Relaxed structures: Zn3SeTe2

The amount of Ga in Zn3SeTe2 was varied, by putting it in place of one Zn atom (site 5 of 6) in cells of 36, 24 and 12 atoms. In each cell the atoms and the lattice relaxed.

Zn3SeTe2 (Cm), relaxed in PBE (CP2K):
{"group": "Cm", "cell": {"a": 15.89, "b": 4.285, "c": 10.203, "beta": 105.78}, "sites": [["Se", "2a", 0.0675, 0.5, 0.7584], ["Se", "2a", 0.4048, 0.5, 0.4334], ["Te", "2a", 0.0112, 0.5, 0.1559], ["Te", "2a", 0.1814, 0, 0.4916], ["Te", "2a", 0.234, 0, 0.0951], ["Te", "2a", 0.35, 0.5, 0.8177], ["Zn", "2a", 0.0509, 0, 0.6155], ["Zn", "2a", 0.1102, 0, 0.2254], ["Zn", "2a", 0.2153, 0.5, 0.932], ["Zn", "2a", 0.2849, 0.5, 0.55], ["Zn", "2a", 0.3877, 0, 0.29], ["Zn", "2a", 0.4521, 0, 0.885]]}

Ga substituting for Zn (site 5 of 6) in Zn3SeTe2 (Cm), 5.56% Ga, relaxed in PBEsol (VASP):
36
Lattice="-2.702 0 9.6412 -7.7667 -6.3184 -0.0265 7.7667 -6.3184 0.0265" pbc="T T T"
Zn -3.535 -6.318 0.635
Zn 4.245 -8.442 0.666
Zn 4.245 -4.195 0.666
Zn 0.441 -6.318 1.129
Zn 0.451 -10.529 1.156
Zn 0.451 -2.107 1.156
Te 1.85 -8.416 1.777
Te -5.924 -6.318 1.76
Te 1.85 -4.22 1.777
Se -1.712 -10.528 2.324
Se -1.714 -6.318 2.317
Se -1.712 -2.108 2.324
Zn -1.813 -8.419 3.678
Zn 5.973 -6.318 3.692
Zn -1.813 -4.217 3.678
Zn -5.64 -6.318 4.349
Zn 2.118 -8.455 4.364
Zn 2.118 -4.182 4.364
Te -4.181 -8.419 4.901
Te 3.563 -6.318 4.861
Te -4.181 -4.218 4.901
Se -7.843 -6.318 5.443
Se -0.07 -8.428 5.462
Se -0.07 -4.209 5.462
Zn -0.162 -10.528 6.813
Zn -0.18 -6.318 6.792
Zn -0.162 -2.109 6.813
Zn -3.829 -8.389 7.468
Ga 3.991 -6.318 7.482
Zn -3.829 -4.247 7.468
Te -2.435 -10.47 8.178
Te -2.434 -6.318 8.159
Te -2.435 -2.166 8.178
Te -6.11 -8.421 8.71
Te 1.639 -6.318 8.745
Te -6.11 -4.216 8.71

Ga substituting for Zn (site 5 of 6) in Zn3SeTe2 (Cm), 5.56% Ga, relaxed in PBE (CP2K):
36
Lattice="-2.764 0 9.8557 -7.9481 -6.4604 -0.028 7.9481 -6.4604 0.028" pbc="T T T"
Zn 4.354 -8.635 0.685
Zn -3.61 -6.46 0.652
Zn 4.354 -4.286 0.685
Zn 0.469 -10.763 1.179
Zn 0.455 -6.46 1.16
Zn 0.469 -2.158 1.179
Te 1.896 -8.607 1.815
Te -6.061 -6.46 1.795
Te 1.896 -4.314 1.815
Se -1.743 -10.765 2.375
Se -1.749 -6.46 2.37
Se -1.743 -2.156 2.375
Zn -1.859 -8.611 3.763
Zn 6.121 -6.46 3.778
Zn -1.859 -4.31 3.763
Zn -5.768 -6.46 4.436
Zn 2.162 -8.647 4.454
Zn 2.162 -4.274 4.454
Te -4.283 -8.61 5.013
Te 3.642 -6.46 4.958
Te -4.283 -4.311 5.013
Se -0.069 -8.615 5.583
Se -8.018 -6.46 5.562
Se -0.069 -4.305 5.583
Zn -0.175 -10.762 6.969
Zn -0.191 -6.46 6.959
Zn -0.175 -2.159 6.969
Zn -3.916 -8.58 7.635
Ga 4.072 -6.46 7.635
Zn -3.916 -4.341 7.635
Te -2.5 -6.46 8.343
Te -2.499 -10.71 8.356
Te -2.499 -2.211 8.356
Te -6.25 -8.609 8.903
Te 1.675 -6.46 8.948
Te -6.25 -4.312 8.903

Ga substituting for Zn (site 5 of 6) in Zn3SeTe2 (Cm), 8.33% Ga, relaxed in PBEsol (VASP):
24
Lattice="-7.7628 2.121 -0.011 0.0003 8.4847 0.0013 2.7192 -4.2437 -9.604" pbc="T T T"
Zn -0.808 -2.121 -8.984
Zn -0.82 2.121 -8.952
Zn -4.607 0.009 -8.475
Zn -4.595 4.224 -8.452
Te -3.213 6.366 -7.885
Te -3.204 2.109 -7.817
Se 0.995 -2.119 -7.287
Se 1.001 2.12 -7.277
Zn 0.906 -0.001 -5.94
Zn 0.904 4.244 -5.95
Zn -2.924 6.356 -5.296
Zn -2.939 2.125 -5.231
Te -1.481 4.246 -4.761
Te -1.478 -0.008 -4.729
Se -5.11 6.36 -4.196
Se -5.141 2.125 -4.145
Zn -5.213 8.461 -2.866
Zn -5.24 4.267 -2.848
Zn -1.211 4.262 -2.205
Ga -0.959 -0.016 -2.096
Te 0.261 2.27 -1.478
Te 0.303 6.211 -1.461
Te -3.436 4.255 -0.908
Te -3.389 8.475 -0.918

Ga substituting for Zn (site 5 of 6) in Zn3SeTe2 (Cm), 16.7% Ga, relaxed in PBEsol (VASP):
12
Lattice="0 -4.2182 0 -7.7988 2.1091 -0.0263 2.7134 0 -9.7397" pbc="T T T"
Zn -0.838 -2.109 -9.06
Zn -4.633 0 -8.577
Te -3.235 -2.109 -7.955
Se 0.996 -2.109 -7.395
Zn 0.903 0 -6.049
Zn -2.991 -2.109 -5.37
Te -1.51 0 -4.896
Se -5.171 -2.109 -4.25
Zn -5.223 0 -2.901
Ga -1.11 0 -2.223
Te 0.349 -2.109 -1.444
Te -3.471 0 -0.897

Ga substituting for Zn (site 5 of 6) in Zn3SeTe2 (Cm), 16.7% Ga, relaxed in PBE (CP2K):
12
Lattice="0 -4.2926 0 -8.0174 2.1463 0.0005 2.8237 0 -9.9973" pbc="T T T"
Zn -0.876 -2.146 -9.296
Zn -4.73 0 -8.775
Te -3.303 -2.146 -8.123
Se 1.045 -2.146 -7.624
Zn 0.945 0 -6.229
Zn -3.02 -2.146 -5.486
Te -1.5 0 -4.979
Se -5.276 -2.146 -4.376
Zn -5.367 0 -2.98
Ga -1.154 0 -2.224
Te 0.388 -2.146 -1.48
Te -3.599 0 -0.91
